Relaxed structures: SnO2

In SnO2, one O atom in 16 was replaced by N, P or Cl. All runs used one cell of 24 atoms, in which the atoms and the lattice relaxed.

Cl substituting for O in SnO2 (P42/mnm), 1 in 16, relaxed in PBEsol (Quantum ESPRESSO):
{"group": "Imm2", "cell": {"a": 6.749, "b": 13.096, "c": 7.047}, "sites": [["Cl", "2a", 0, 0, 0.7878], ["O", "2a", 0, 0, 0.1665], ["O", "2b", 0, 0.5, 0.1967], ["O", "2b", 0, 0.5, 0.8069], ["O", "4d", 0, 0.251, 0.814], ["O", "4d", 0, 0.2622, 0.2052], ["O", "8e", 0.1915, 0.1246, 0.4826], ["O", "8e", 0.1948, 0.3735, 0.5127], ["Sn", "2a", 0, 0, 0.4464], ["Sn", "2b", 0, 0.5, 0.503], ["Sn", "4d", 0, 0.1416, 0.0265], ["Sn", "4d", 0, 0.2499, 0.5114], ["Sn", "4d", 0, 0.3792, 0.9989]]}
